Crystal record: Ni2HgSn (P-3m1)

Ni2HgSn was built from Ni2HgSn (P-6m2; itself made from NiIn by substitution) by rearranging the Sn and Hg atoms into a pattern of space group P-3m1.

Structure relaxed by PBEsol in the program VASP. Relaxed separately: the machine-learned potential PET-OMat-S.

Computing times, on virtual CPUs of a shared server
Method | k-points | One run
PBEsol (VASP) | 7×7×4 | 2.6 min on 4 CPUs
PET-OMat-S | n/a | under 1 s on 1 CPU
One run is the wall time to compute the 12-atom cell from scratch, at fixed geometry with those k-points, plus any analysis of its bands, orbitals and charges, which differs between methods.

The density of states is a broadened average over interpolated bands, and can be 20% or more from the value at the Fermi level itself. The properties listed below are for a state with no moment on Ni.

The crystal is trigonal (P-3m1). Its primitive cell in POSCAR format:
Ni2HgSn
1.0
5.1875 0 0
-2.5937 4.4925 0
0 0 8.6576
Ni Sn Hg
6 3 3
Direct
0.9975 0.4987 0.7537
0.4975 0.4987 0.7537
0.4975 0.9987 0.7537
0.9975 0.4987 0.2537
0.4975 0.4987 0.2537
0.4975 0.9987 0.2537
0.6641 0.3321 0.0066
0.9975 0.9987 0.7537
0.3308 0.6654 0.5008
0.3308 0.6654 0.0051
0.6641 0.3321 0.5023
0.9975 0.9987 0.2537

Formation energy (eV/atom): PBEsol gives −0.122, PET-OMat-S gives −0.054
Volume per atom (Å³): PBEsol gives 16.81, PET-OMat-S gives 17.55
Bulk modulus (GPa): PET-OMat-S gives 108
Density of states within 0.4 eV of E_F (states/eV per atom): PBEsol gives 0.63

It has no band gap in PBEsol, and the states at the Fermi level are mainly Ni d.

At 0 K, PET-OMat-S finds no imaginary vibration in a supercell of 48 atoms. In PBEsol another ordering, of space group P-6m2, lies 19 meV/atom lower.